Relaxed structures: LiRuO3

In LiRuO3, every Li atom was replaced by Na or K. Each began in the structure of LiRuO3, and the atoms and the lattice relaxed within its symmetry.

LiRuO3 (R-3c), relaxed in PBEsol (Quantum ESPRESSO):
{"group": "R-3c", "cell": {"a": 5.065, "c": 12.891}, "sites": [["Li", "6a", 0, 0, 0.25], ["O", "18e", 0, 0.3725, 0.25], ["Ru", "6b", 0, 0, 0]]}

NaRuO3 (R-3c), spin-polarized, not the ground state, relaxed in r2SCAN (VASP):
{"group": "R-3c", "cell": {"a": 5.367, "c": 13.024}, "sites": [["Na", "6a", 0, 0, 0.25], ["O", "18e", 0, 0.4219, 0.75], ["Ru", "6b", 0, 0, 0]]}

KRuO3 (Pm-3m), relaxed in r2SCAN (VASP):
{"group": "Pm-3m", "cell": {"a": 3.874}, "sites": [["K", "1b", 0.5, 0.5, 0.5], ["O", "3d", 0, 0, 0.5], ["Ru", "1a", 0, 0, 0]]}

KRuO3 (Pm-3m), relaxed in PBEsol (Quantum ESPRESSO):
{"group": "Pm-3m", "cell": {"a": 3.855}, "sites": [["K", "1b", 0.5, 0.5, 0.5], ["O", "3d", 0, 0, 0.5], ["Ru", "1a", 0, 0, 0]]}
